Relaxed structures: InBi

In InBi, one In atom in 16 was replaced by Cd, Hg or Pb. All runs used one cell of 32 atoms, in which the atoms and the lattice relaxed.

Cd substituting for In in InBi (F-43m), 1 in 16, relaxed in PBEsol (GPAW):
{"group": "I-43m", "cell": {"a": 13.376}, "sites": [["Bi", "8c", 0.1229, 0.1229, 0.8771], ["Bi", "24g", 0.1244, 0.1244, 0.3735], ["Cd", "2a", 0, 0, 0], ["In", "6b", 0, 0, 0.5], ["In", "24g", 0.003, 0.2497, 0.7503]]}

Hg substituting for In in InBi (F-43m), 1 in 16, relaxed in PBEsol (GPAW):
{"group": "I-43m", "cell": {"a": 13.385}, "sites": [["Bi", "8c", 0.1234, 0.1234, 0.8766], ["Bi", "24g", 0.1243, 0.1243, 0.3735], ["Hg", "2a", 0, 0, 0], ["In", "6b", 0, 0, 0.5], ["In", "24g", 0.0026, 0.2499, 0.7501]]}

Pb substituting for In in InBi (F-43m), 1 in 16, relaxed in PBEsol (GPAW):
{"group": "I-43m", "cell": {"a": 13.451}, "sites": [["Bi", "8c", 0.1295, 0.1295, 0.8705], ["Bi", "24g", 0.1243, 0.3751, 0.6249], ["In", "6b", 0, 0, 0.5], ["In", "24g", 0.002, 0.2511, 0.2511], ["Pb", "2a", 0, 0, 0]]}
